Relaxed structures: HfMoN2

Biaxial strain was applied to HfMoN2 in the (11-20) plane. Positive strain is tensile. The atoms and the rest of the lattice relaxed, so that the only stress is the imposed one.

HfMoN2 (P-6m2), unstable to distortion according to a learned potential, relaxed in PBE (VASP):
{"group": "P-6m2", "cell": {"a": 2.981, "c": 11.48}, "sites": [["Hf", "2g", 0, 0, 0.1287], ["Mo", "2g", 0, 0, 0.3793], ["N", "1e", "2/3", "1/3", 0], ["N", "1f", "2/3", "1/3", 0.5], ["N", "2h", "1/3", "2/3", 0.2561]]}

HfMoN2 (P-6m2), -1.2% biaxial strain in the (11-20) plane, relaxed in PBE (VASP):
{"group": "Amm2", "cell": {"a": 11.342, "b": 3.008, "c": 5.102}, "sites": [["Hf", "4c", 0.1288, 0, 0.9996], ["Mo", "4c", 0.3795, 0, 0.0006], ["N", "2a", 0, 0, 0.6638], ["N", "2b", 0.5, 0, 0.6642], ["N", "4c", 0.2558, 0, 0.3358]]}

HfMoN2 (P-6m2), +1.2% biaxial strain in the (11-20) plane, relaxed in PBE (VASP):
{"group": "Amm2", "cell": {"a": 11.618, "b": 2.958, "c": 5.226}, "sites": [["Hf", "4c", 0.1286, 0, 0.9996], ["Mo", "4c", 0.3792, 0, 0.0005], ["N", "2a", 0, 0, 0.331], ["N", "2b", 0.5, 0, 0.3314], ["N", "4c", 0.2563, 0, 0.6687]]}

HfMoN2 (P-6m2), +2.4% biaxial strain in the (11-20) plane, relaxed in PBE (VASP):
{"group": "Amm2", "cell": {"a": 11.755, "b": 2.938, "c": 5.288}, "sites": [["Hf", "4c", 0.1286, 0, 0.9994], ["Mo", "4c", 0.3791, 0, 0.0007], ["N", "2a", 0, 0, 0.3293], ["N", "2b", 0.5, 0, 0.3297], ["N", "4c", 0.2566, 0, 0.6704]]}

HfMoN2 (P-6m2), +2.4% biaxial strain in the (11-20) plane, other dimensions held, relaxed in PBE (VASP):
{"group": "Amm2", "cell": {"a": 11.755, "b": 2.981, "c": 5.288}, "sites": [["Hf", "4c", 0.1288, 0, 0.9996], ["Mo", "4c", 0.3793, 0, 0.0005], ["N", "2a", 0, 0, 0.3308], ["N", "2b", 0.5, 0, 0.3313], ["N", "4c", 0.2561, 0, 0.6688]]}
